Crystal record: RuCu3Ni5 (Imm2)

This crystal was derived from RuNi8 (I4/mmm) by replacing 37.5% of the Ni by Cu in an ordered pattern.

Structure relaxed by r2SCAN in a DFT program. Relaxed separately: PBEsol and the machine-learned potential MACE-MPA-0.

Computing times, on virtual CPUs of a shared AMD EPYC server
Method | k-points | One run
r2SCAN | 9×9×9 | 3.3 min on 2 CPUs
PBEsol | 9×9×9 | 4 min on 1 CPU
HSE06 | 9×9×9 | 4.2 min on 16 CPUs
MACE-MPA-0 | n/a | under 1 s on 1 CPU
PBEsol+DMFT (w2dynamics) | 10×10×10 | not given
One run is the wall time to compute the 9-atom cell from scratch, at fixed geometry with those k-points, plus any analysis of its bands, orbitals and charges, which differs between methods. DMFT's k-points and times are for primitive cells, which can have fewer atoms, and one run covers its bands and all the iterations of its loop.

r2SCAN tends to overstate a metal's moments. The density of states is a broadened average over interpolated bands, and can be 20% or more from the value at the Fermi level itself. The spins were started parallel, and another order may lie lower.

The crystal is orthorhombic (Imm2). Its primitive cell in fractional coordinates:
a, b, c = 5.621, 5.621, 5.621 Å; α, β, γ = 95.81°, 95.79°, 142.93°
Cu 0.3286 0.3288 0.6574
Cu 0.3286 0.6712 0.9998
Cu 0.3404 0 0.3404
Ni 0.6642 0.6679 0.3321
Ni 0.6642 0.3321 0.9963
Ni 0.0019 0.3352 0.337
Ni 0.0019 0.6648 0.6667
Ni 0.667 0 0.667
Ru 0.0032 0 0.0032

Formation energy (eV/atom): r2SCAN gives 0.105, PBEsol gives 0.107, MACE-MPA-0 gives 0.106
Spin moment per atom (μB): r2SCAN gives 0.57, PBEsol gives 0.39
Volume per atom (Å³): r2SCAN gives 11.28, PBEsol gives 11.09, MACE-MPA-0 gives 11.65
Bulk modulus (GPa): r2SCAN gives 201, PBEsol gives 213, MACE-MPA-0 gives 171
Density of states within 0.4 eV of E_F (states/eV per atom): r2SCAN gives 0.88, PBEsol gives 1.28
Shear modulus (GPa): r2SCAN gives 78, PBEsol gives 85, MACE-MPA-0 gives 73

It has no band gap in r2SCAN, and the states at the Fermi level are mainly Ni d. Dynamical mean-field theory (PBEsol+DMFT in w2dynamics; U = 8.5 eV and J = 0.93 eV on Ni d; U = 4.7 eV and J = 0.62 eV on Ru d) describes the paramagnet at 600 K. Such results depend on U and J. The paramagnet is a Fermi liquid. It has a mass enhancement of 1.8 and no large unscreened d moment.

At 0 K, PBEsol finds no imaginary vibration at the zone centre. In r2SCAN it is unstable against its elements.